Relaxed structures: CaPb2Hf3O9

Hydrostatic pressure was applied to CaPb2Hf3O9. The atoms and the lattice relaxed at each pressure.

CaPb2Hf3O9 (Cmmm), unstable to distortion according to a learned potential, relaxed in r2SCAN (VASP):
{"group": "Cmmm", "cell": {"a": 5.812, "b": 17.394, "c": 4.093}, "sites": [["Ca", "2a", 0, 0, 0], ["Hf", "2c", 0, 0.5, 0.5], ["Hf", "4j", 0, 0.1668, 0.5], ["O", "2b", 0, 0.5, 0], ["O", "4f", 0.25, 0.25, 0.5], ["O", "4i", 0, 0.1543, 0], ["O", "8q", 0.2493, 0.082, 0.5], ["Pb", "4i", 0, 0.3416, 0]]}

CaPb2Hf3O9 (Cmmm), unstable to distortion according to a learned potential, relaxed in PBEsol (VASP):
{"group": "Cmmm", "cell": {"a": 5.802, "b": 17.357, "c": 4.078}, "sites": [["Ca", "2a", 0, 0, 0], ["Hf", "2c", 0, 0.5, 0.5], ["Hf", "4j", 0, 0.1671, 0.5], ["O", "2b", 0, 0.5, 0], ["O", "4f", 0.25, 0.25, 0.5], ["O", "4i", 0, 0.152, 0], ["O", "8q", 0.25, 0.4178, 0.5], ["Pb", "4i", 0, 0.3433, 0]]}

CaPb2Hf3O9 (Cmmm), at 1.5 GPa, relaxed in r2SCAN (VASP):
{"group": "Cmmm", "cell": {"a": 5.797, "b": 17.346, "c": 4.082}, "sites": [["Ca", "2a", 0, 0, 0], ["Hf", "2c", 0, 0.5, 0.5], ["Hf", "4j", 0, 0.1668, 0.5], ["O", "2b", 0, 0.5, 0], ["O", "4f", 0.25, 0.25, 0.5], ["O", "4i", 0, 0.1542, 0], ["O", "8q", 0.2491, 0.082, 0.5], ["Pb", "4i", 0, 0.3414, 0]]}

CaPb2Hf3O9 (Cmmm), at 1.5 GPa, relaxed in PBEsol (VASP):
{"group": "Cmmm", "cell": {"a": 5.787, "b": 17.31, "c": 4.066}, "sites": [["Ca", "2a", 0, 0, 0], ["Hf", "2c", 0, 0.5, 0.5], ["Hf", "4j", 0, 0.167, 0.5], ["O", "2b", 0, 0.5, 0], ["O", "4f", 0.25, 0.25, 0.5], ["O", "4i", 0, 0.1518, 0], ["O", "8q", 0.2499, 0.0821, 0.5], ["Pb", "4i", 0, 0.343, 0]]}

CaPb2Hf3O9 (Cmmm), at 3 GPa, relaxed in r2SCAN (VASP):
{"group": "Cmmm", "cell": {"a": 5.782, "b": 17.301, "c": 4.071}, "sites": [["Ca", "2a", 0, 0, 0], ["Hf", "2c", 0, 0.5, 0.5], ["Hf", "4j", 0, 0.1668, 0.5], ["O", "2b", 0, 0.5, 0], ["O", "4f", 0.25, 0.25, 0.5], ["O", "4i", 0, 0.154, 0], ["O", "8q", 0.249, 0.082, 0.5], ["Pb", "4i", 0, 0.3413, 0]]}

CaPb2Hf3O9 (Cmmm), at 3 GPa, relaxed in PBEsol (VASP):
{"group": "Cmmm", "cell": {"a": 5.772, "b": 17.264, "c": 4.054}, "sites": [["Ca", "2a", 0, 0, 0], ["Hf", "2c", 0, 0.5, 0.5], ["Hf", "4j", 0, 0.167, 0.5], ["O", "2b", 0, 0.5, 0], ["O", "4f", 0.25, 0.25, 0.5], ["O", "4i", 0, 0.1516, 0], ["O", "8q", 0.2498, 0.0821, 0.5], ["Pb", "4i", 0, 0.3428, 0]]}

CaPb2Hf3O9 (Cmmm), at 4.5 GPa, relaxed in r2SCAN (VASP):
{"group": "Cmmm", "cell": {"a": 5.768, "b": 17.257, "c": 4.06}, "sites": [["Ca", "2a", 0, 0, 0], ["Hf", "2c", 0, 0.5, 0.5], ["Hf", "4j", 0, 0.1667, 0.5], ["O", "2b", 0, 0.5, 0], ["O", "4f", 0.25, 0.25, 0.5], ["O", "4i", 0, 0.1538, 0], ["O", "8q", 0.249, 0.082, 0.5], ["Pb", "4i", 0, 0.3412, 0]]}

CaPb2Hf3O9 (Cmmm), at 4.5 GPa, relaxed in PBEsol (VASP):
{"group": "Cmmm", "cell": {"a": 5.758, "b": 17.219, "c": 4.043}, "sites": [["Ca", "2a", 0, 0, 0], ["Hf", "2c", 0, 0.5, 0.5], ["Hf", "4j", 0, 0.167, 0.5], ["O", "2b", 0, 0.5, 0], ["O", "4f", 0.25, 0.25, 0.5], ["O", "4i", 0, 0.1514, 0], ["O", "8q", 0.2497, 0.0821, 0.5], ["Pb", "4i", 0, 0.3427, 0]]}
